Relaxed structures: Mg3ZnO4

In Mg3ZnO4, one Mg atom in 12 (site 3 of 3) was replaced by Li, Al or In. All runs used one cell of 32 atoms, in which the atoms and the lattice relaxed.

Mg3ZnO4 (C2/m), relaxed in HSE06 (our DFT code):
{"group": "C2/m", "cell": {"a": 17.968, "b": 3.481, "c": 6.018, "beta": 109.53}, "sites": [["Mg", "4i", 0.0625, 0, 0.7322], ["Mg", "4i", 0.1869, 0, 0.5194], ["Mg", "4i", 0.1884, 0.5, 0.0225], ["O", "4i", 0.0621, 0, 0.3974], ["O", "4i", 0.0646, 0.5, 0.8967], ["O", "4i", 0.1874, 0, 0.8542], ["O", "4i", 0.1894, 0.5, 0.3565], ["Zn", "4i", 0.0631, 0.5, 0.2279]]}

Mg3ZnO4 (started in C2/m), relaxed in WC (SIESTA):
{"group": "P-1", "cell": {"a": 3.508, "b": 6.056, "c": 9.203, "alpha": 109.1, "beta": 100.98, "gamma": 90.01}, "sites": [["Mg", "2i", 0.0622, 0.7333, 0.1236], ["Mg", "2i", 0.1862, 0.5183, 0.3724], ["Mg", "2i", 0.3116, 0.977, 0.6237], ["O", "2i", 0.0619, 0.3965, 0.124], ["O", "2i", 0.1872, 0.8543, 0.3741], ["O", "2i", 0.311, 0.6434, 0.6219], ["O", "2i", 0.4357, 0.1019, 0.872], ["Zn", "2i", 0.4371, 0.7723, 0.8741]]}

Li substituting for Mg (site 3 of 3) in Mg3ZnO4 (C2/m), 1 in 12, spin-polarized, relaxed in r2SCAN (our DFT code):
32
Lattice="2.0405 -3.4836 -5.6491 -2.0414 -3.486 5.6503 -6.8803 1.7426 -5.6806" pbc="T T T"
Mg -4.527 -1.734 -9.104
O -5.222 -1.743 -7.216
Mg -3.259 -1.747 -6.493
Zn -5.487 -3.523 -6.251
Zn -5.472 0.037 -6.266
O -1.282 -1.742 -5.781
O -3.555 -3.474 -5.541
Mg -1.617 -3.496 -4.847
O -6.222 -3.487 -4.376
O -6.257 0.001 -4.39
O 0.378 -3.479 -4.108
Mg -4.243 -3.48 -3.666
Mg -4.239 -0.005 -3.662
Mg -6.536 -1.749 -3.414
O -2.276 -3.488 -2.943
O -2.276 0.005 -2.947
O -4.591 -1.738 -2.761
O -4.609 -5.232 -2.735
Mg -0.312 -3.485 -2.202
Mg -2.642 -5.226 -2.017
Mg -2.688 -1.742 -2.02
O -7.322 -1.743 -1.587
O -0.672 -5.224 -1.303
O -0.668 -1.744 -1.296
Li -5.354 -1.738 -0.879
O -3.208 -1.741 -0.09
O -5.605 -3.504 0.114
Zn -1.329 -5.22 0.572
Zn -1.31 -1.749 0.583
Mg -3.663 -3.472 0.796
O -1.667 -3.487 1.531
Mg -2.368 -3.485 3.43

Li substituting for Mg (site 3 of 3) in Mg3ZnO4 (C2/m), 1 in 12, spin-polarized, relaxed in PBEsol (our DFT code):
32
Lattice="2.045 -3.4921 -5.6565 -2.0453 -3.4932 5.657 -6.8886 1.7465 -5.6854" pbc="T T T"
Mg -4.533 -1.741 -9.122
O -5.229 -1.748 -7.221
Mg -3.269 -1.749 -6.501
Zn -5.492 -3.531 -6.258
Zn -5.483 0.039 -6.27
O -1.282 -1.747 -5.785
O -3.562 -3.48 -5.549
Mg -1.613 -3.51 -4.854
O -6.23 -3.494 -4.388
O -6.258 0.001 -4.397
O 0.381 -3.485 -4.114
Mg -4.247 -3.486 -3.67
Mg -4.245 -0.006 -3.668
Mg -6.546 -1.751 -3.421
O -2.276 -3.497 -2.945
O -2.277 0.006 -2.949
O -4.599 -1.743 -2.764
O -4.615 -5.242 -2.738
Mg -0.311 -3.491 -2.202
Mg -2.646 -5.238 -2.019
Mg -2.693 -1.746 -2.018
O -7.329 -1.744 -1.582
O -0.671 -5.236 -1.296
O -0.662 -1.748 -1.296
Li -5.351 -1.743 -0.875
O -3.222 -1.746 -0.093
O -5.614 -3.51 0.109
Zn -1.333 -5.232 0.576
Zn -1.316 -1.754 0.581
Mg -3.663 -3.475 0.797
O -1.665 -3.499 1.534
Mg -2.371 -3.494 3.439

Li substituting for Mg (site 3 of 3) in Mg3ZnO4 (C2/m), 1 in 12, spin-polarized, relaxed in r2SCAN+D3(BJ)-ATM (our DFT code):
32
Lattice="2.0351 -3.4742 -5.6327 -2.0359 -3.4762 5.6337 -6.8637 1.7376 -5.6646" pbc="T T T"
Mg -4.516 -1.729 -9.078
O -5.21 -1.739 -7.195
Mg -3.251 -1.743 -6.474
Zn -5.474 -3.514 -6.235
Zn -5.459 0.037 -6.249
O -1.28 -1.737 -5.764
O -3.546 -3.467 -5.527
Mg -1.614 -3.486 -4.833
O -6.207 -3.477 -4.364
O -6.242 0.001 -4.377
O 0.376 -3.471 -4.096
Mg -4.233 -3.471 -3.656
Mg -4.228 -0.004 -3.652
Mg -6.52 -1.745 -3.404
O -2.27 -3.478 -2.935
O -2.27 0.005 -2.939
O -4.581 -1.733 -2.751
O -4.598 -5.217 -2.728
Mg -0.312 -3.475 -2.196
Mg -2.636 -5.211 -2.011
Mg -2.682 -1.738 -2.014
O -7.304 -1.738 -1.584
O -0.671 -5.209 -1.301
O -0.667 -1.739 -1.292
Li -5.339 -1.734 -0.876
O -3.202 -1.736 -0.09
O -5.589 -3.492 0.111
Zn -1.325 -5.206 0.57
Zn -1.307 -1.744 0.582
Mg -3.654 -3.463 0.794
O -1.662 -3.477 1.526
Mg -2.363 -3.475 3.42

Li substituting for Mg (site 3 of 3) in Mg3ZnO4 (C2/m), 1 in 12, spin-polarized, relaxed in HSE06 (our DFT code):
32
Lattice="2.0388 -3.4764 -5.6532 -2.0412 -3.4825 5.6561 -6.9199 1.7398 -5.7016" pbc="T T T"
Mg -4.555 -1.726 -9.113
O -5.261 -1.731 -7.235
Mg -3.269 -1.747 -6.502
Zn -5.521 -3.514 -6.269
Zn -5.48 0.035 -6.277
O -1.297 -1.74 -5.794
O -3.557 -3.484 -5.554
Mg -1.642 -3.459 -4.844
O -6.254 -3.481 -4.383
O -6.275 0.001 -4.4
O 0.362 -3.493 -4.118
Mg -4.268 -3.482 -3.686
Mg -4.257 0.001 -3.678
Mg -6.562 -1.75 -3.426
O -2.294 -3.482 -2.955
O -2.292 0.004 -2.957
O -4.611 -1.735 -2.758
O -4.633 -5.224 -2.742
Mg -0.323 -3.484 -2.202
Mg -2.699 -1.741 -2.055
Mg -2.657 -5.216 -2.018
O -7.373 -1.752 -1.617
O -0.695 -5.213 -1.319
O -0.736 -1.742 -1.296
Li -5.456 -1.734 -0.911
O -3.218 -1.74 -0.092
O -5.597 -3.488 0.11
Zn -1.322 -5.213 0.559
Zn -1.264 -1.745 0.596
Mg -3.684 -3.5 0.805
O -1.687 -3.459 1.518
Mg -2.378 -3.474 3.436

Li substituting for Mg (site 3 of 3) in Mg3ZnO4 (C2/m), 1 in 12, spin-polarized, relaxed in WC (SIESTA):
32
Lattice="2.0567 -3.5111 -5.6881 -2.0564 -3.5115 5.6885 -6.9341 1.7562 -5.7195" pbc="T T T"
Mg -4.565 -1.751 -9.177
O -5.267 -1.756 -7.261
Mg -3.294 -1.758 -6.537
Zn -5.539 -3.547 -6.298
Zn -5.527 0.038 -6.308
O -1.286 -1.758 -5.815
O -3.59 -3.502 -5.586
Mg -1.618 -3.529 -4.881
O -6.275 -3.513 -4.42
O -6.296 0.001 -4.428
O 0.384 -3.508 -4.139
Mg -4.277 -3.506 -3.696
Mg -4.273 -0.006 -3.695
Mg -6.593 -1.76 -3.446
O -2.289 -3.515 -2.963
O -2.29 0.006 -2.965
O -4.645 -5.27 -2.754
O -4.631 -1.753 -2.779
Mg -0.312 -3.508 -2.211
Mg -2.661 -5.266 -2.028
Mg -2.708 -1.754 -2.029
O -7.378 -1.752 -1.592
O -0.671 -5.262 -1.299
O -0.666 -1.756 -1.298
Li -5.394 -1.753 -0.881
O -3.243 -1.756 -0.095
O -5.649 -3.523 0.104
Zn -1.338 -5.262 0.579
Zn -1.319 -1.762 0.584
Mg -3.678 -3.495 0.803
O -1.673 -3.516 1.54
Mg -2.38 -3.51 3.462

Al substituting for Mg (site 3 of 3) in Mg3ZnO4 (C2/m), 1 in 12, relaxed in r2SCAN (our DFT code):
32
Lattice="2.0437 -3.4793 -5.644 -2.0427 -3.4748 5.6416 -6.9946 1.7375 -5.7113" pbc="T T T"
Mg -4.618 -1.737 -9.135
O -5.296 -1.74 -7.234
Mg -3.326 -1.742 -6.525
Zn -5.695 -3.47 -6.287
Zn -5.677 -0.009 -6.29
O -1.387 -1.737 -5.792
O -3.58 -3.609 -5.63
Mg -1.603 -3.486 -4.851
O -6.255 -3.463 -4.379
O -6.248 -0.015 -4.376
O 0.361 -3.495 -4.122
Mg -4.311 -3.498 -3.691
Mg -4.311 0.021 -3.685
Mg -6.682 -1.744 -3.485
O -2.349 -3.465 -2.985
O -2.355 -0.012 -2.982
O -4.664 -5.215 -2.749
O -4.716 -1.74 -2.616
Mg -0.324 -3.479 -2.228
Mg -2.693 -5.213 -2.022
Mg -2.669 -1.742 -2.016
O -7.214 -1.736 -1.544
O -0.714 -5.224 -1.333
O -0.715 -1.732 -1.319
Al -5.348 -1.736 -0.863
O -3.522 -1.74 -0.212
O -5.626 -3.346 0.013
Zn -1.347 -5.215 0.571
Zn -1.282 -1.74 0.591
Mg -3.651 -3.47 0.793
O -1.684 -3.463 1.547
Mg -2.398 -3.474 3.415

Al substituting for Mg (site 3 of 3) in Mg3ZnO4 (C2/m), 1 in 12, relaxed in PBEsol (our DFT code):
32
Lattice="2.0464 -3.4852 -5.6469 -2.0454 -3.4809 5.6447 -7.0125 1.7407 -5.7175" pbc="T T T"
Mg -4.632 -1.739 -9.148
O -5.314 -1.742 -7.239
Mg -3.338 -1.745 -6.53
Zn -5.708 -3.475 -6.293
Zn -5.689 -0.01 -6.296
O -1.393 -1.74 -5.795
O -3.592 -3.611 -5.636
Mg -1.605 -3.492 -4.855
O -6.27 -3.469 -4.392
O -6.263 -0.014 -4.388
O 0.363 -3.501 -4.126
Mg -4.321 -3.503 -3.696
Mg -4.321 0.02 -3.69
Mg -6.699 -1.747 -3.496
O -2.353 -3.471 -2.985
O -2.359 -0.012 -2.983
O -4.678 -5.224 -2.754
O -4.73 -1.743 -2.626
Mg -0.324 -3.485 -2.224
Mg -2.7 -5.222 -2.023
Mg -2.675 -1.745 -2.016
O -7.236 -1.738 -1.545
O -0.716 -5.232 -1.326
O -0.718 -1.735 -1.312
Al -5.364 -1.739 -0.866
O -3.536 -1.743 -0.214
O -5.641 -3.355 0.011
Zn -1.353 -5.225 0.572
Zn -1.282 -1.742 0.594
Mg -3.654 -3.475 0.793
O -1.684 -3.469 1.544
Mg -2.398 -3.48 3.424

Al substituting for Mg (site 3 of 3) in Mg3ZnO4 (C2/m), 1 in 12, relaxed in r2SCAN+D3(BJ)-ATM (our DFT code):
32
Lattice="2.0382 -3.4709 -5.6289 -2.0372 -3.4663 5.6264 -6.973 1.7333 -5.6949" pbc="T T T"
Mg -4.603 -1.733 -9.11
O -5.279 -1.735 -7.214
Mg -3.315 -1.737 -6.506
Zn -5.678 -3.461 -6.27
Zn -5.661 -0.01 -6.272
O -1.382 -1.733 -5.776
O -3.568 -3.599 -5.614
Mg -1.598 -3.477 -4.837
O -6.237 -3.454 -4.366
O -6.229 -0.015 -4.362
O 0.36 -3.486 -4.11
Mg -4.297 -3.488 -3.68
Mg -4.298 0.019 -3.674
Mg -6.663 -1.739 -3.475
O -2.341 -3.457 -2.976
O -2.347 -0.012 -2.973
O -4.65 -5.202 -2.741
O -4.7 -1.736 -2.61
Mg -0.323 -3.47 -2.222
Mg -2.684 -5.2 -2.017
Mg -2.66 -1.738 -2.011
O -7.194 -1.731 -1.54
O -0.711 -5.211 -1.33
O -0.712 -1.728 -1.317
Al -5.333 -1.732 -0.861
O -3.509 -1.736 -0.21
O -5.609 -3.339 0.014
Zn -1.343 -5.202 0.57
Zn -1.281 -1.736 0.589
Mg -3.639 -3.462 0.792
O -1.679 -3.455 1.543
Mg -2.389 -3.465 3.407

Al substituting for Mg (site 3 of 3) in Mg3ZnO4 (C2/m), 1 in 12, relaxed in HSE06 (our DFT code):
32
Lattice="2.0437 -3.4779 -5.6434 -2.0442 -3.4815 5.6455 -7.0024 1.741 -5.7161" pbc="T T T"
Mg -4.623 -1.732 -9.134
O -5.3 -1.74 -7.233
Mg -3.326 -1.741 -6.529
Zn -5.699 -3.473 -6.29
Zn -5.679 -0.005 -6.295
O -1.39 -1.736 -5.794
O -3.584 -3.609 -5.631
Mg -1.612 -3.484 -4.851
O -6.262 -3.465 -4.377
O -6.255 -0.014 -4.377
O 0.357 -3.492 -4.122
Mg -4.317 -3.501 -3.688
Mg -4.318 0.023 -3.685
Mg -6.687 -1.744 -3.482
O -2.355 -3.468 -2.984
O -2.361 -0.012 -2.985
O -4.669 -5.217 -2.747
O -4.719 -1.739 -2.615
Mg -0.327 -3.481 -2.229
Mg -2.698 -5.215 -2.022
Mg -2.674 -1.744 -2.017
O -7.212 -1.74 -1.541
O -0.715 -5.227 -1.334
O -0.717 -1.73 -1.321
Al -5.35 -1.738 -0.863
O -3.527 -1.743 -0.212
O -5.63 -3.348 0.014
Zn -1.352 -5.219 0.574
Zn -1.281 -1.741 0.594
Mg -3.661 -3.473 0.792
O -1.688 -3.464 1.547
Mg -2.414 -3.48 3.41

Al substituting for Mg (site 3 of 3) in Mg3ZnO4 (C2/m), 1 in 12, relaxed in WC (SIESTA):
32
Lattice="2.0605 -3.5085 -5.6796 -2.0592 -3.503 5.6767 -7.0343 1.7518 -5.7406" pbc="T T T"
Mg -4.646 -1.754 -9.197
O -5.33 -1.754 -7.269
Mg -3.346 -1.757 -6.565
Zn -5.721 -3.499 -6.322
Zn -5.704 -0.01 -6.324
O -1.384 -1.753 -5.82
O -3.607 -3.636 -5.666
Mg -1.604 -3.516 -4.877
O -6.301 -3.493 -4.417
O -6.292 -0.015 -4.414
O 0.37 -3.525 -4.151
Mg -4.338 -3.529 -3.713
Mg -4.338 0.023 -3.707
Mg -6.724 -1.759 -3.516
O -2.356 -3.493 -2.995
O -2.361 -0.011 -2.994
O -4.696 -5.258 -2.766
O -4.749 -1.754 -2.638
Mg -0.319 -3.506 -2.229
Mg -2.702 -5.256 -2.028
Mg -2.681 -1.754 -2.023
O -7.272 -1.75 -1.551
O -0.708 -5.266 -1.323
O -0.711 -1.745 -1.31
Al -5.391 -1.751 -0.869
O -3.541 -1.754 -0.206
O -5.669 -3.378 0.013
Zn -1.357 -5.259 0.578
Zn -1.299 -1.753 0.595
Mg -3.666 -3.499 0.803
O -1.691 -3.492 1.55
Mg -2.395 -3.501 3.453

In substituting for Mg (site 3 of 3) in Mg3ZnO4 (C2/m), 1 in 12, relaxed in r2SCAN (our DFT code):
32
Lattice="2.058 -3.516 -5.7072 -2.0569 -3.5122 5.7053 -7.0549 1.7565 -5.7797" pbc="T T T"
Mg -4.674 -1.755 -9.243
O -5.36 -1.758 -7.332
Mg -3.345 -1.759 -6.599
Zn -5.78 -3.476 -6.361
Zn -5.777 -0.04 -6.363
O -1.33 -1.761 -5.868
O -3.619 -3.437 -5.568
Mg -1.605 -3.483 -4.874
O -6.345 -3.517 -4.447
O -6.351 0.003 -4.446
O 0.37 -3.511 -4.155
Mg -4.351 -3.528 -3.724
Mg -4.352 0.014 -3.72
Mg -6.769 -1.762 -3.591
O -2.333 -3.517 -2.991
O -2.333 0.003 -2.987
O -4.704 -5.272 -2.783
O -4.675 -1.757 -2.845
Mg -0.331 -3.519 -2.257
Mg -2.654 -1.761 -2.06
Mg -2.694 -5.268 -2.047
O -7.485 -1.755 -1.658
O -0.709 -5.265 -1.342
O -0.708 -1.763 -1.341
In -5.443 -1.757 -0.867
O -3.359 -1.754 -0.138
O -5.677 -3.594 0.14
Zn -1.363 -5.28 0.562
Zn -1.34 -1.747 0.584
Mg -3.661 -3.547 0.828
O -1.696 -3.519 1.537
Mg -2.411 -3.507 3.449

In substituting for Mg (site 3 of 3) in Mg3ZnO4 (C2/m), 1 in 12, relaxed in PBEsol (our DFT code):
32
Lattice="2.0614 -3.5211 -5.7099 -2.0602 -3.517 5.7078 -7.0698 1.759 -5.7836" pbc="T T T"
Mg -4.687 -1.758 -9.255
O -5.373 -1.761 -7.334
Mg -3.357 -1.762 -6.606
Zn -5.792 -3.481 -6.364
Zn -5.788 -0.04 -6.366
O -1.336 -1.763 -5.87
O -3.628 -3.447 -5.576
Mg -1.605 -3.49 -4.879
O -6.356 -3.522 -4.456
O -6.362 0.003 -4.454
O 0.374 -3.517 -4.16
Mg -4.36 -3.536 -3.727
Mg -4.36 0.017 -3.724
Mg -6.782 -1.764 -3.597
O -2.337 -3.522 -2.992
O -2.339 0.003 -2.988
O -4.716 -5.279 -2.787
O -4.688 -1.76 -2.848
Mg -0.331 -3.524 -2.253
Mg -2.661 -1.764 -2.06
Mg -2.7 -5.275 -2.047
O -7.499 -1.757 -1.652
O -0.711 -5.273 -1.336
O -0.709 -1.765 -1.335
In -5.453 -1.759 -0.87
O -3.365 -1.757 -0.138
O -5.69 -3.594 0.134
Zn -1.368 -5.286 0.562
Zn -1.341 -1.75 0.584
Mg -3.665 -3.549 0.827
O -1.696 -3.523 1.538
Mg -2.415 -3.511 3.457

In substituting for Mg (site 3 of 3) in Mg3ZnO4 (C2/m), 1 in 12, relaxed in r2SCAN+D3(BJ)-ATM (our DFT code):
32
Lattice="2.0522 -3.5074 -5.6914 -2.0512 -3.5037 5.6895 -7.0347 1.7523 -5.7636" pbc="T T T"
Mg -4.66 -1.751 -9.218
O -5.344 -1.754 -7.312
Mg -3.335 -1.755 -6.582
Zn -5.762 -3.467 -6.343
Zn -5.759 -0.039 -6.345
O -1.327 -1.756 -5.853
O -3.61 -3.427 -5.553
Mg -1.6 -3.475 -4.861
O -6.327 -3.508 -4.434
O -6.332 0.003 -4.432
O 0.37 -3.502 -4.143
Mg -4.338 -3.52 -3.713
Mg -4.339 0.014 -3.709
Mg -6.749 -1.757 -3.58
O -2.327 -3.508 -2.982
O -2.328 0.003 -2.978
O -4.69 -5.259 -2.775
O -4.662 -1.753 -2.838
Mg -0.33 -3.51 -2.251
Mg -2.647 -1.757 -2.055
Mg -2.686 -5.255 -2.042
O -7.465 -1.75 -1.654
O -0.706 -5.253 -1.339
O -0.705 -1.759 -1.338
In -5.428 -1.752 -0.864
O -3.349 -1.75 -0.137
O -5.662 -3.586 0.14
Zn -1.358 -5.267 0.561
Zn -1.335 -1.743 0.583
Mg -3.651 -3.538 0.826
O -1.691 -3.51 1.534
Mg -2.404 -3.498 3.44

In substituting for Mg (site 3 of 3) in Mg3ZnO4 (C2/m), 1 in 12, relaxed in HSE06 (our DFT code):
32
Lattice="2.0579 -3.5128 -5.704 -2.0593 -3.5196 5.7076 -7.0628 1.7597 -5.7822" pbc="T T T"
Mg -4.678 -1.75 -9.237
O -5.37 -1.758 -7.329
Mg -3.347 -1.756 -6.595
Zn -5.788 -3.478 -6.359
Zn -5.783 -0.036 -6.366
O -1.331 -1.758 -5.864
O -3.623 -3.44 -5.568
Mg -1.612 -3.481 -4.871
O -6.358 -3.519 -4.442
O -6.362 0.002 -4.445
O 0.367 -3.509 -4.152
Mg -4.358 -3.53 -3.721
Mg -4.356 0.015 -3.723
Mg -6.778 -1.762 -3.587
O -2.336 -3.52 -2.987
O -2.335 0.003 -2.987
O -4.709 -5.273 -2.778
O -4.677 -1.756 -2.843
Mg -0.336 -3.522 -2.256
Mg -2.656 -1.761 -2.062
Mg -2.7 -5.271 -2.044
O -7.491 -1.761 -1.655
O -0.712 -5.268 -1.339
O -0.71 -1.763 -1.342
In -5.443 -1.756 -0.871
O -3.365 -1.756 -0.138
O -5.682 -3.585 0.135
Zn -1.368 -5.284 0.567
Zn -1.344 -1.749 0.585
Mg -3.669 -3.548 0.829
O -1.7 -3.52 1.539
Mg -2.415 -3.513 3.449

In substituting for Mg (site 3 of 3) in Mg3ZnO4 (C2/m), 1 in 12, relaxed in WC (SIESTA):
32
Lattice="2.0795 -3.5437 -5.7482 -2.0783 -3.541 5.7469 -7.0965 1.7714 -5.8101" pbc="T T T"
Mg -4.703 -1.769 -9.313
O -5.391 -1.772 -7.373
Mg -3.37 -1.773 -6.648
Zn -5.806 -3.501 -6.393
Zn -5.802 -0.042 -6.396
O -1.332 -1.773 -5.903
O -3.653 -3.464 -5.611
Mg -1.605 -3.512 -4.908
O -6.39 -3.545 -4.482
O -6.396 0.003 -4.48
O 0.382 -3.538 -4.189
Mg -4.38 -3.56 -3.749
Mg -4.382 0.019 -3.743
Mg -6.81 -1.776 -3.61
O -2.344 -3.546 -3.008
O -2.345 0.005 -3.002
O -4.708 -1.772 -2.87
O -4.74 -5.313 -2.8
Mg -0.325 -3.546 -2.261
Mg -2.669 -1.775 -2.068
Mg -2.707 -5.309 -2.05
O -7.538 -1.769 -1.647
O -0.704 -5.306 -1.331
O -0.702 -1.777 -1.333
In -5.474 -1.772 -0.869
O -3.369 -1.769 -0.129
O -5.734 -3.624 0.141
Zn -1.372 -5.32 0.573
Zn -1.346 -1.762 0.592
Mg -3.682 -3.574 0.838
O -1.705 -3.546 1.55
Mg -2.426 -3.534 3.489
